La6TlIn3 (Pmm2)

La6TlIn3 was modelled from La3In2 (Immm) by replacing 25% of the In by Tl in an ordered pattern.

Structure relaxed by r2SCAN in a DFT program. Relaxed separately: PBEsol and the machine-learned potential PET-OMAD-S.

Computing times, on virtual CPUs of a shared AMD EPYC server
Method | k-points | One run
r2SCAN | 6×4×4 | 3 min on 1 CPU
PBEsol | 6×4×4 | 1.9 min on 1 CPU
r2SCAN (second run) | 6×4×4 | 1.7 min on 1 CPU
PET-OMAD-S | n/a | under 1 s on 1 CPU
One run is the wall time to compute the 10-atom cell from scratch, at fixed geometry with those k-points, plus any analysis of its bands, orbitals and charges, which differs between methods.

The density of states is a broadened average over interpolated bands, and can be 20% or more from the value at the Fermi level itself.

Orthorhombic, Pmm2 (No. 25), with a = 5.303 Å, b = 8.275 Å, c = 7.403 Å
Tl 1b (0, 1/2, 0.205)
In 1c (1/2, 0, 0.700), 1c (1/2, 0, 0.298), 1b (0, 1/2, 0.798)
La 1a (0, 0, 0.994), 1d (1/2, 1/2, 0.508), 2h (1/2, 0.309, 0.001), 2g (0, 0.190, 0.497)

Property | r2SCAN | PBEsol | PET-OMAD-S
Formation energy (eV/atom) | −0.526 | −0.418 | −0.477
Volume per atom (Å³) | 32.49 | 30.68 | 30.44
Bulk modulus (GPa) | n/a | 46 | n/a
Density of states within 0.4 eV of E_F (states/eV per atom) | 0.90 | 1.01 | n/a

It has no band gap in r2SCAN, and the states at the Fermi level are mainly La d.

At 0 K, PET-OMAD-S finds it unstable, with imaginary vibration at the zone centre (down to 27i cm⁻¹).